Relaxed structures: ZrTe

The crystal structure of ZrTe was changed from Pnma to P-6m2, NiAs type, zinc blende or rocksalt. The composition was held, and the atoms and the lattice relaxed within each structure's symmetry.

ZrTe (Pnma), relaxed in PBEsol (GPAW):
{"group": "Pnma", "cell": {"a": 7.323, "b": 3.724, "c": 6.923}, "sites": [["Te", "4c", 0.2079, 0.25, 0.0714], ["Zr", "4c", 0.0085, 0.25, 0.6899]]}

ZrTe (P-6m2), relaxed in PBEsol (GPAW):
{"group": "P-6m2", "cell": {"a": 3.73, "c": 3.845}, "sites": [["Te", "1b", 0, 0, 0.5], ["Zr", "1e", "2/3", "1/3", 0]]}

ZrTe (P63/mmc), relaxed in PBEsol (GPAW):
{"group": "P6_3/mmc", "cell": {"a": 3.677, "c": 7.857}, "sites": [["Te", "2c", "1/3", "2/3", 0.25], ["Zr", "2a", 0, 0, 0]]}

ZrTe (F-43m), unstable to distortion according to a learned potential, relaxed in PBEsol (GPAW):
{"group": "F-43m", "cell": {"a": 6.415}, "sites": [["Te", "4d", 0.25, 0.25, 0.75], ["Zr", "4a", 0, 0, 0]]}

ZrTe (Fm-3m), unstable to distortion according to a learned potential, relaxed in PBEsol (GPAW):
{"group": "Fm-3m", "cell": {"a": 5.785}, "sites": [["Te", "4b", 0, 0, 0.5], ["Zr", "4a", 0, 0, 0]]}
